Cs2KRbCa4Bi4 (I4mm)

Cs2KRbCa4Bi4 was modelled from CsRbCa2Bi2 (P4mm) by replacing 50% of the Rb by K in an ordered pattern.

How was it computed?
Structure relaxed by HSE06 in our DFT code. Also run on that structure: MS2 (GPAW). Relaxed separately: r2SCAN (our DFT code) and the machine-learned potential PET-OMat-S.

Computing times, on virtual CPUs of a shared AMD EPYC server
Method | k-points | One run
HSE06 (our DFT code) | 3×3×3 | 2.2 min on 2 CPUs
r2SCAN (our DFT code) | 3×3×3 | 80 s on 1 CPU
MS2 (GPAW) | 3×3×3 | not given
TASK (VASP) | 3×3×3 | not given
DD-RSH-CAM+SOC (our DFT code) | 2×2×2 | 4.2 min on 4 CPUs
PET-OMat-S | n/a | under 1 s on 1 CPU
One run is the wall time to compute the 12-atom cell from scratch, at fixed geometry with those k-points, plus any analysis of its bands, orbitals and charges, which differs between methods. One run of DD-RSH-CAM+SOC (our DFT code) leaves out the run for its permittivity.

Spin-orbit coupling is left out of the properties listed below, though the crystal holds Bi.

Where are the atoms?
Tetragonal, I4mm (No. 107), with a = 7.755 Å, c = 17.623 Å
Ca 8c (0.250, 0.250, 0.3177)
K 2a (0, 0, 0.1402)
Rb 2a (0, 0, 0.6366)
Cs 4b (0, 1/2, 0.0005)
Bi 4b (0, 1/2, 0.2199), 2a (0, 0, 0.4149), 2a (0, 0, 0.9173)

What does the calculation predict?
Band gap (eV): HSE06 gives 1.42, r2SCAN gives 1.41, MS2 gives 1.12
Formation energy (eV/atom): HSE06 gives −0.822, r2SCAN gives −0.899, PET-OMat-S gives −0.695
Volume per atom (Å³): HSE06 gives 44.16, r2SCAN gives 43.98, PET-OMat-S gives 44.82
Bulk modulus (GPa): HSE06 gives 17, r2SCAN gives 17, PET-OMat-S gives 15
Harmonic-mean electron mass (m_e): r2SCAN gives 0.192
Harmonic-mean hole mass (m_e): r2SCAN gives 3.29
Shear modulus (GPa): HSE06 gives 9, r2SCAN gives 8, PET-OMat-S gives 8

In HSE06 the gap is indirect. TASK in the program VASP disagrees on the harmonic-mean electron mass, giving 0.784 m_e. LDA in the program VASP disagrees on the volume per atom, giving 40.21 Å³.

What is known of its stability?
At 0 K, PBEsol in our DFT code finds no imaginary vibration at the zone centre.